Relaxed structures: YZrP2

Films of YZrP2 were cut with (10-10) or (11-20) faces. Each has the bulk's composition, and bare surfaces. Indices refer to the conventional cell of the ordered crystal (R-3m). On the cubic axes of the simpler crystal in which Y and Zr aren't told apart, (10-10) is of the type {211} and (11-20) is of the type {110}. The in-plane lattice was held at the bulk's, and all atoms relaxed.

YZrP2 (R-3m), relaxed in PBEsol:
{"group": "R-3m", "cell": {"a": 3.803, "c": 18.872}, "sites": [["P", "6c", 0, 0, 0.2451], ["Y", "3a", 0, 0, 0], ["Zr", "3b", 0, 0, 0.5]]}

The (10-10) surface of YZrP2 (R-3m), 11.0 Å film, relaxed in r2SCAN:
40
Lattice="19.0896 0 0 0 3.8512 0 0 0 22.8812" pbc="T T F"
P 1.992 1.926 6.452
P 11.046 1.926 6.469
Y 6.28 1.926 6.597
Zr 15.922 1.926 6.842
P 7.947 0 7.426
Y 12.578 0 7.503
P 17.385 0 7.492
Zr 3.124 0 7.642
Y 0.076 1.926 8.521
Zr 9.563 1.926 8.453
P 4.712 1.926 8.739
P 14.35 1.926 8.716
P 11.001 0 9.741
P 1.701 0 9.77
Y 6.375 0 9.799
Zr 15.886 0 9.877
P 17.463 1.926 10.833
Zr 3.192 1.926 10.915
P 8.075 1.926 10.851
Y 12.684 1.926 10.913
Y 0.043 0 11.968
P 4.651 0 12.03
Zr 9.534 0 11.967
P 14.353 0 12.049
Zr 15.93 1.926 13.004
P 1.725 1.926 13.14
Y 6.351 1.926 13.082
P 11.025 1.926 13.111
P 8.014 0 14.142
P 17.467 0 14.165
Zr 3.163 0 14.428
Y 12.65 0 14.36
Zr 9.602 1.926 15.24
Y 0.148 1.926 15.378
P 14.431 1.926 15.389
P 4.78 1.926 15.455
Zr 15.894 0 16.039
Y 6.446 0 16.284
P 1.68 0 16.412
P 10.734 0 16.43

The (10-10) surface of YZrP2 (R-3m), 11.0 Å film, relaxed in PBEsol:
40
Lattice="18.8722 0 0 0 3.8032 0 0 0 22.8812" pbc="T T F"
P 1.949 1.902 6.503
P 10.881 1.902 6.538
Y 6.244 1.902 6.657
Zr 15.738 1.902 6.897
P 7.886 0 7.483
P 17.202 0 7.542
Y 12.422 0 7.571
Zr 3.095 0 7.7
Y 0.069 1.902 8.575
Zr 9.434 1.902 8.56
P 4.662 1.902 8.754
P 14.169 1.902 8.751
P 1.682 0 9.787
Y 6.3 0 9.821
P 10.885 0 9.776
Zr 15.699 0 9.889
P 17.266 1.902 10.837
Zr 3.157 1.902 10.924
P 7.974 1.902 10.866
Y 12.536 1.902 10.931
Y 0.046 0 11.95
P 4.607 0 12.015
Zr 9.425 0 11.958
P 14.188 0 12.045
Zr 15.755 1.902 12.992
P 1.696 1.902 13.105
Y 6.281 1.902 13.06
P 10.899 1.902 13.094
P 7.92 0 14.127
P 17.284 0 14.13
Zr 3.148 0 14.321
Y 12.513 0 14.306
Zr 9.487 1.902 15.181
Y 0.159 1.902 15.31
P 14.251 1.902 15.339
P 4.695 1.902 15.398
Zr 15.716 0 15.984
Y 6.337 0 16.224
P 1.7 0 16.343
P 10.633 0 16.378

The (11-20) surface of YZrP2 (R-3m), 13.3 Å film, relaxed in r2SCAN:
28
Lattice="6.7405 -0.0023 0 -2.1982 6.2978 0 0 0 24.4099" pbc="T T F"
P 1.295 1.544 6.333
P 3.247 4.751 6.333
Y -1.099 3.149 6.529
Zr 3.37 -0.001 6.775
Zr 2.271 3.148 8.232
Y 0 0 8.286
P 4.44 1.581 8.374
P 0.102 4.715 8.374
Zr 3.37 -0.001 10.299
P 1.232 1.612 10.271
Y -1.099 3.149 10.312
P 3.311 4.684 10.271
Y 0 0 12.205
P 4.409 1.537 12.205
Zr 2.271 3.148 12.205
P 0.133 4.759 12.205
Zr 3.37 -0.001 14.111
P 1.232 1.612 14.139
Y -1.099 3.149 14.098
P 3.311 4.684 14.139
P 4.44 1.581 16.036
P 0.102 4.715 16.036
Y 0 0 16.124
Zr 2.271 3.148 16.178
Zr 3.37 -0.001 17.635
Y -1.099 3.149 17.88
P 1.295 1.544 18.077
P 3.247 4.751 18.077

The (11-20) surface of YZrP2 (R-3m), 13.3 Å film, relaxed in PBEsol:
28
Lattice="6.6629 -0.0001 0 -2.1708 6.2193 0 0 0 24.4099" pbc="T T F"
P 1.283 1.53 6.394
P 3.209 4.69 6.394
Y -1.085 3.11 6.598
Zr 3.331 0 6.834
Y 0 0 8.346
Zr 2.246 3.11 8.31
P 4.393 1.563 8.432
P 0.099 4.656 8.432
Zr 3.331 0 10.331
P 1.214 1.591 10.292
Y -1.085 3.11 10.341
P 3.278 4.628 10.292
Y 0 0 12.205
P 4.364 1.521 12.205
Zr 2.246 3.11 12.205
P 0.129 4.699 12.205
Zr 3.331 0 14.079
P 1.214 1.591 14.118
Y -1.085 3.11 14.069
P 3.278 4.628 14.118
P 4.393 1.563 15.978
P 0.099 4.656 15.978
Y 0 0 16.064
Zr 2.246 3.11 16.099
Zr 3.331 0 17.576
Y -1.085 3.11 17.811
P 1.283 1.53 18.016
P 3.209 4.69 18.016
